Relaxed structures: RbKAu6S4

A uniaxial stress strained RbKAu6S4 along [001]. Positive strain is tensile. Indices refer to the conventional cell of the ordered crystal (Cm). The atoms and the rest of the lattice relaxed, so that the only stress is the imposed one.

RbKAu6S4 (Cm), -0.75% uniaxial strain along [001], relaxed in PBE (VASP):
{"group": "Cm", "cell": {"a": 20.337, "b": 4.453, "c": 8.447, "beta": 114.42}, "sites": [["Au", "2a", 0.0421, 0, 0.6935], ["Au", "2a", 0.1442, 0.5, 0.0049], ["Au", "2a", 0.2259, 0.5, 0.7724], ["Au", "2a", 0.2795, 0, 0.2294], ["Au", "2a", 0.359, 0, 0.9928], ["Au", "2a", 0.4514, 0.5, 0.31], ["K", "2a", 0.372, 0.5, 0.6635], ["Rb", "2a", 0.123, 0, 0.3268], ["S", "2a", 0.0336, 0.5, 0.7673], ["S", "2a", 0.2498, 0.5, 0.2613], ["S", "2a", 0.2543, 0, 0.7354], ["S", "2a", 0.4651, 0, 0.2429]]}

RbKAu6S4 (Cm), -1.5% uniaxial strain along [001], relaxed in PBE (VASP):
{"group": "Cm", "cell": {"a": 20.377, "b": 4.453, "c": 8.383, "beta": 113.73}, "sites": [["Au", "2a", 0.0428, 0, 0.6936], ["Au", "2a", 0.1442, 0.5, 0.0049], ["Au", "2a", 0.2274, 0.5, 0.7733], ["Au", "2a", 0.278, 0, 0.2282], ["Au", "2a", 0.359, 0, 0.9926], ["Au", "2a", 0.4507, 0.5, 0.31], ["K", "2a", 0.3723, 0.5, 0.6596], ["Rb", "2a", 0.1228, 0, 0.3309], ["S", "2a", 0.0346, 0.5, 0.7681], ["S", "2a", 0.2485, 0.5, 0.261], ["S", "2a", 0.2556, 0, 0.7354], ["S", "2a", 0.4641, 0, 0.2423]]}

RbKAu6S4 (Cm), -2.25% uniaxial strain along [001], relaxed in PBE (VASP):
{"group": "Cm", "cell": {"a": 20.418, "b": 4.453, "c": 8.319, "beta": 113.1}, "sites": [["Au", "2a", 0.0433, 0, 0.6937], ["Au", "2a", 0.1441, 0.5, 0.0049], ["Au", "2a", 0.2287, 0.5, 0.7744], ["Au", "2a", 0.2767, 0, 0.227], ["Au", "2a", 0.3591, 0, 0.9926], ["Au", "2a", 0.4501, 0.5, 0.3101], ["K", "2a", 0.3724, 0.5, 0.6558], ["Rb", "2a", 0.1227, 0, 0.3346], ["S", "2a", 0.0354, 0.5, 0.7689], ["S", "2a", 0.2473, 0.5, 0.2607], ["S", "2a", 0.2568, 0, 0.7355], ["S", "2a", 0.4633, 0, 0.2417]]}

RbKAu6S4 (Cm), -2.25% uniaxial strain along [001], other dimensions held, relaxed in PBE (VASP):
{"group": "Cm", "cell": {"a": 20.192, "b": 4.452, "c": 8.319, "beta": 114.3}, "sites": [["Au", "2a", 0.0429, 0, 0.3912], ["Au", "2a", 0.1446, 0.5, 0.282], ["Au", "2a", 0.2245, 0.5, 0.6797], ["Au", "2a", 0.2811, 0, 0.3291], ["Au", "2a", 0.3588, 0, 0.7277], ["Au", "2a", 0.4502, 0.5, 0.5923], ["K", "2a", 0.3733, 0.5, 0.0796], ["Rb", "2a", 0.1217, 0, 0.9199], ["S", "2a", 0.033, 0.5, 0.2981], ["S", "2a", 0.2512, 0.5, 0.2369], ["S", "2a", 0.2529, 0, 0.7747], ["S", "2a", 0.4658, 0, 0.6889]]}
